Relaxed structures: BaSrTi2O6

The amount of Bi in BaSrTi2O6 was varied, by putting it in place of one Ti atom (site 2 of 2) in cells of 40 and 20 atoms. In each cell the atoms and the lattice relaxed.

Bi substituting for Ti (site 2 of 2) in BaSrTi2O6 (R3m), 12.5% Bi, spin-polarized, relaxed in PBEsol (VASP):
{"group": "R3", "cell": {"a": 11.323, "c": 13.929}, "sites": [["Ba", "3a", 0, 0, 0.9985], ["Ba", "9b", 0.1676, 0.3378, 0.3342], ["Bi", "3a", 0, 0, 0.253], ["O", "9b", 0.0072, 0.2598, 0.9995], ["O", "9b", 0.01, 0.2422, 0.5048], ["O", "9b", 0.0577, 0.1798, 0.1681], ["O", "9b", 0.0679, 0.6674, 0.1786], ["O", "9b", 0.08, 0.9149, 0.6743], ["O", "9b", 0.0937, 0.6715, 0.6802], ["O", "9b", 0.1668, 0.0804, 0.8389], ["O", "9b", 0.1717, 0.0999, 0.3514], ["Sr", "3a", 0, 0, 0.5019], ["Sr", "9b", 0.0143, 0.505, 0.4945], ["Ti", "3a", 0, 0, 0.7453], ["Ti", "9b", 0.0008, 0.5017, 0.2436], ["Ti", "9b", 0.0087, 0.5051, 0.7455]]}

Bi substituting for Ti (site 2 of 2) in BaSrTi2O6 (R3m), 25% Bi, spin-polarized, relaxed in PBEsol (VASP):
20
Lattice="2.849 4.9346 0 -2.849 4.9346 0 -2.849 -1.6448 9.4394" pbc="T T T"
Ba -0.015 0.007 0.036
Ti -0.015 6.586 1.261
O -1.397 0.951 2.255
Sr -0.015 3.296 2.29
O -1.355 5.665 2.255
O -0.142 8.207 2.255
Ti -2.864 4.941 3.473
O -1.542 4.043 4.465
O 1.395 4.245 4.465
O -2.747 6.536 4.465
Ba -0.015 6.586 4.679
Bi -0.015 3.296 5.909
O -1.357 2.135 7.158
O -4.036 2.715 7.158
O -0.35 5.039 7.158
Sr -2.864 4.941 7.409
Ti -2.864 1.652 8.378
O -1.496 0.749 9.432
O -2.767 3.288 9.432
O -1.481 5.852 9.432
